Relaxed structures from a DFT study of InGaZnO4 (R3m) with Zr on 11.1% of the In sites (1.4×10²¹ cm⁻³); crystal with Ga and Zn in separate layers, periodic array of neutral dopants, at the undoped r2SCAN lattice

They can include metastable forms, forms that only their symmetry keeps from distorting, and reference structures, such as a clean host or a free molecule. Many lattices were held, and may come from another functional.

A doped cell (9 Ga, 8 In, 36 O, 9 Zn and 1 Zr atoms), relaxed in r2SCAN on the undoped crystal's lattice:
63
Lattice="-4.966 8.6013 0 9.932 0 0 4.966 -0.9557 -8.5883" pbc="T T T"
Zn 3.311 1.91 -8.58
Zn 9.931 1.909 -8.58
O 3.296 3.832 -8.056
O 9.946 3.832 -8.056
O 4.98 6.716 -8.053
O 8.262 6.716 -8.053
O 4.97 0.939 -8.048
O 8.272 0.938 -8.049
O 11.587 0.919 -8.025
O 6.621 3.818 -8.035
O 1.655 6.69 -8.036
Ga 4.965 0.95 -6.069
Ga 8.278 0.95 -6.069
Ga 11.587 0.976 -6.091
O 3.312 1.916 -6.1
O 6.621 1.909 -6.055
O 9.93 1.915 -6.1
Ga 3.306 3.828 -6.069
Ga 6.621 3.826 -6.062
Ga 9.936 3.828 -6.069
O 1.655 4.778 -6.068
O 4.962 4.783 -6.1
O 8.28 4.783 -6.1
Ga 1.655 6.686 -6.067
Ga 4.946 6.682 -6.107
Ga 8.297 6.683 -6.107
O -0.001 7.641 -6.071
O 3.312 7.642 -6.072
O 6.621 7.641 -5.868
O 4.94 0.948 -4.1
O 8.303 0.948 -4.1
O 1.655 0.977 -4.116
O -0.01 3.819 -4.108
O 3.32 3.819 -4.107
O 6.621 3.852 -4.097
O -1.643 6.673 -4.116
O 1.656 6.69 -4.11
O 4.953 6.673 -4.116
Zr 6.621 7.642 -3.283
In 6.621 1.915 -3.072
In 1.655 4.777 -3.05
In 3.322 1.929 -3.009
In 9.921 1.93 -3.01
In 4.955 4.76 -3.004
In 8.287 4.76 -3.004
In 0.016 7.642 -3.034
In 3.294 7.643 -3.034
O 3.207 -0.064 -2.043
O 10.037 -0.064 -2.042
O 6.622 0.012 -2.001
O 1.656 2.862 -1.981
O 4.983 2.856 -1.962
O 8.261 2.856 -1.962
O -0.003 5.742 -1.979
O 3.314 5.742 -1.979
O 6.621 5.857 -2.041
Zn 3.29 -0.006 -0.053
Zn 6.621 0.004 -0.062
Zn 9.952 -0.006 -0.052
Zn 1.655 2.867 -0.008
Zn 0.002 5.73 -0.007
Zn 3.308 5.729 -0.007
Zn 6.621 5.753 -0.049
